Relaxed structures: TiPtSi2

Films of TiPtSi2 with (010) faces were cut to different thicknesses. Each has the bulk's composition, and bare surfaces. Indices refer to the conventional cell of the ordered crystal (Pmc21). The in-plane lattice was held at the bulk's, and all atoms relaxed.

TiPtSi2 (Pmc21), relaxed in PBE (GPAW):
{"group": "Pmc2_1", "cell": {"a": 3.071, "b": 6.679, "c": 5.982}, "sites": [["Pt", "2a", 0, 0.0716, 0.5076], ["Si", "2a", 0, 0.2844, 0.172], ["Si", "2b", 0.5, 0.1875, 0.8255], ["Ti", "2b", 0.5, 0.4478, 0.495]]}

The (010) surface of TiPtSi2 (Pmc21), 6.6 Å film, relaxed in PBE (GPAW):
8
Lattice="5.9816 0 0 0 3.0708 0 0 0 18.6918" pbc="T T F"
Pt 3.136 0 6.765
Si 4.961 1.535 7.247
Si 0.953 0 7.767
Ti 2.914 1.535 9.006
Ti 5.905 1.535 9.686
Si 3.943 0 10.924
Si 1.97 1.535 11.445
Pt 0.145 0 11.926

The (010) surface of TiPtSi2 (Pmc21), 13.3 Å film, relaxed in PBE (GPAW):
16
Lattice="5.9816 0 0 0 3.0708 0 0 0 25.3373" pbc="T T F"
Pt 3.152 0 6.747
Si 4.97 1.535 7.243
Si 0.961 0 7.737
Ti 2.901 1.535 8.967
Ti 5.963 1.535 9.677
Si 4.005 0 10.759
Si 1.941 1.535 11.426
Pt 0.034 0 12.193
Pt 3.025 0 13.144
Si 4.932 1.535 13.912
Si 1.015 0 14.579
Ti 2.972 1.535 15.661
Ti 5.892 1.535 16.37
Si 3.952 0 17.601
Si 1.979 1.535 18.094
Pt 0.161 0 18.59

The (010) surface of TiPtSi2 (Pmc21), 19.9 Å film, relaxed in PBE (GPAW):
24
Lattice="5.9816 0 0 0 3.0708 0 0 0 31.9829" pbc="T T F"
Pt 3.15 0 6.73
Si 4.966 1.535 7.225
Si 0.959 0 7.72
Ti 2.897 1.535 8.948
Ti 5.963 1.535 9.656
Si 4.006 0 10.736
Si 1.944 1.535 11.408
Pt 0.035 0 12.173
Pt 3.038 0 13.128
Si 4.94 1.535 13.905
Si 1.028 0 14.547
Ti 2.963 1.535 15.635
Ti 5.953 1.535 16.348
Si 4.019 0 17.436
Si 1.949 1.535 18.078
Pt 0.047 0 18.854
Pt 3.026 0 19.81
Si 4.935 1.535 20.574
Si 1.015 0 21.247
Ti 2.972 1.535 22.327
Ti 5.888 1.535 23.034
Si 3.95 0 24.263
Si 1.976 1.535 24.758
Pt 0.159 0 25.253
